Trigonal Ti2MnS4Se2 from first principles

Ti2MnS4Se2 was modelled from Ti2VS4Se2 (P3m1; itself made from TiS2 by substitution) by replacing V by Mn.

VASP relaxed the cell in rVV10, with PBE PAW potentials (S, Ti_sv, Mn_pv, Se), a 500 eV cutoff, Gaussian smearing of 0.1 eV. A copy was also relaxed with r2SCAN+rVV10 (our DFT code) and LDA (our DFT code).

Computing times, on virtual CPUs of a shared Intel Xeon (Granite Rapids) server
Method | k-points | One run
rVV10 (VASP) | 10×10×2 | not given
LDA (our DFT code) | 10×10×2 | 62 s on 1 CPU
r2SCAN+rVV10 (our DFT code) | 10×10×2 | 2.7 min on 2 CPUs
HSE06 (our DFT code) | 6×6×1 | 3.3 min on 4 CPUs
One run is the wall time to compute the 9-atom cell from scratch, at fixed geometry with those k-points, plus any analysis of its bands, orbitals and charges, which differs between methods.

The density of states is a broadened average over interpolated bands, and can be 20% or more from the value at the Fermi level itself. The formation energy's elemental references include antiferromagnetic fcc Mn and the S8 molecule. The spins were started parallel, and another order may lie lower. The geometry comes from the rVV10 functional, which tends to make lattice constants too large, by up to about 3%.

Formation energy (eV/atom): rVV10 gives −1.066, r2SCAN+rVV10 gives −1.266, LDA gives −1.092
Spin moment per atom (μB): rVV10 gives 0.33, r2SCAN+rVV10 gives 0.33, LDA gives 0.31
Volume per atom (Å³): rVV10 gives 20.07, r2SCAN+rVV10 gives 19.86, LDA gives 17.48
Density of states at E_F (states/eV per atom): rVV10 gives 0.23, r2SCAN+rVV10 gives 0.13, LDA gives 0.37

It has no band gap in rVV10, and the states at the Fermi level are mainly Ti d and Mn d.

The crystal is trigonal (P3m1). Its primitive cell in fractional coordinates:
a, b, c = 3.467, 3.467, 17.35 Å; α, β, γ = 90°, 90°, 120°
S 0.3333 0.6667 0.4225
S 0.6667 0.3333 0.2581
S 0.6667 0.3333 0.9135
S 0.6667 0.3333 0.5702
Ti 0 0 0.1798
Ti 0 0 0.8349
Mn 0 0 0.4964
Se 0.3333 0.6667 0.0847
Se 0.3333 0.6667 0.7399